Relaxed structures: YB

In YB, every B atom was replaced by C, Al or Ga. Each began in the structure of YB, and the atoms and the lattice relaxed within its symmetry.

YB (Cmcm), relaxed in PBEsol (our DFT code):
{"group": "Cmcm", "cell": {"a": 3.521, "b": 12.73, "c": 3.172}, "sites": [["B", "4c", 0, 0.4766, 0.75], ["Y", "4c", 0, 0.1254, 0.75]]}

YB (Cmcm), relaxed in LDA (VASP):
{"group": "Cmcm", "cell": {"a": 3.493, "b": 12.612, "c": 3.139}, "sites": [["B", "4c", 0, 0.4768, 0.75], ["Y", "4c", 0, 0.1262, 0.75]]}

YB (Cmcm), relaxed in GAM (VASP):
{"group": "Cmcm", "cell": {"a": 3.518, "b": 12.544, "c": 3.221}, "sites": [["B", "4c", 0, 0.4759, 0.75], ["Y", "4c", 0, 0.1259, 0.75]]}

YB (Cmcm), relaxed in r2SCAN+SOC (our DFT code):
{"group": "Cmcm", "cell": {"a": 3.565, "b": 12.982, "c": 3.191}, "sites": [["B", "4c", 0, 0.4773, 0.75], ["Y", "4c", 0, 0.1247, 0.75]]}

YB (Cmcm), relaxed in HSE03 (our DFT code):
{"group": "Cmcm", "cell": {"a": 3.549, "b": 12.947, "c": 3.198}, "sites": [["B", "4c", 0, 0.4771, 0.75], ["Y", "4c", 0, 0.1242, 0.75]]}

YC (Cmcm), relaxed in PBEsol (our DFT code):
{"group": "Cmcm", "cell": {"a": 3.346, "b": 12.82, "c": 2.913}, "sites": [["C", "4c", 0, 0.4707, 0.75], ["Y", "4c", 0, 0.1182, 0.75]]}

YC (Cmcm), relaxed in LDA (VASP):
{"group": "Cmcm", "cell": {"a": 3.324, "b": 12.717, "c": 2.886}, "sites": [["C", "4c", 0, 0.4711, 0.75], ["Y", "4c", 0, 0.1187, 0.75]]}

YC (Cmcm), relaxed in HSE03 (our DFT code):
{"group": "Cmcm", "cell": {"a": 3.374, "b": 12.975, "c": 2.929}, "sites": [["C", "4c", 0, 0.4698, 0.75], ["Y", "4c", 0, 0.1168, 0.75]]}

YAl (Cmcm), relaxed in PBEsol (our DFT code):
{"group": "Cmcm", "cell": {"a": 3.733, "b": 11.565, "c": 4.416}, "sites": [["Al", "4c", 0, 0.4323, 0.25], ["Y", "4c", 0, 0.1542, 0.25]]}

YAl (Cmcm), relaxed in LDA (VASP):
{"group": "Cmcm", "cell": {"a": 3.64, "b": 11.521, "c": 4.402}, "sites": [["Al", "4c", 0, 0.4329, 0.25], ["Y", "4c", 0, 0.1561, 0.25]]}

YAl (Cmcm), relaxed in HSE06 (our DFT code) (doubtful: it relaxed to a cell whose proportions differ from the given one's by over 8%):
{"group": "Cmcm", "cell": {"a": 4.06, "b": 11.403, "c": 4.328}, "sites": [["Al", "4c", 0, 0.4299, 0.25], ["Y", "4c", 0, 0.1471, 0.25]]}

YAl (Cmcm), relaxed in HSE03 (our DFT code) (doubtful: it relaxed to a cell whose proportions differ from the given one's by over 8%):
{"group": "Cmcm", "cell": {"a": 4.07, "b": 11.401, "c": 4.326}, "sites": [["Al", "4c", 0, 0.4299, 0.25], ["Y", "4c", 0, 0.1471, 0.25]]}

YGa (Cmcm), relaxed in r2SCAN+SOC (our DFT code):
{"group": "Cmcm", "cell": {"a": 4.342, "b": 10.837, "c": 4.064}, "sites": [["Ga", "4c", 0, 0.4251, 0.75], ["Y", "4c", 0, 0.1384, 0.75]]}

YGa (Cmcm), relaxed in HSE03 (our DFT code):
{"group": "Cmcm", "cell": {"a": 4.358, "b": 10.863, "c": 4.078}, "sites": [["Ga", "4c", 0, 0.4251, 0.75], ["Y", "4c", 0, 0.1386, 0.75]]}

YGa (Cmcm), relaxed in rev-vdW-DF2 (CP2K):
{"group": "Cmcm", "cell": {"a": 4.315, "b": 10.877, "c": 4.053}, "sites": [["Ga", "4c", 0, 0.424, 0.75], ["Y", "4c", 0, 0.1401, 0.75]]}

YC (Cmcm), held on the lattice of YB, relaxed in PBEsol (our DFT code):
{"group": "Cmcm", "cell": {"a": 3.521, "b": 12.73, "c": 3.172}, "sites": [["C", "4c", 0, 0.4691, 0.75], ["Y", "4c", 0, 0.1137, 0.75]]}

YC (Cmcm), held on the lattice of YB, relaxed in LDA (VASP):
{"group": "Cmcm", "cell": {"a": 3.493, "b": 12.612, "c": 3.139}, "sites": [["C", "4c", 0, 0.4694, 0.75], ["Y", "4c", 0, 0.1144, 0.75]]}

YC (Cmcm), held on the lattice of YB, relaxed in r2SCAN+SOC (our DFT code):
{"group": "Cmcm", "cell": {"a": 3.565, "b": 12.982, "c": 3.191}, "sites": [["C", "4c", 0, 0.4678, 0.75], ["Y", "4c", 0, 0.1127, 0.75]]}

YC (Cmcm), held on the lattice of YB, relaxed in HSE03 (our DFT code):
{"group": "Cmcm", "cell": {"a": 3.549, "b": 12.948, "c": 3.198}, "sites": [["C", "4c", 0, 0.4682, 0.75], ["Y", "4c", 0, 0.1125, 0.75]]}
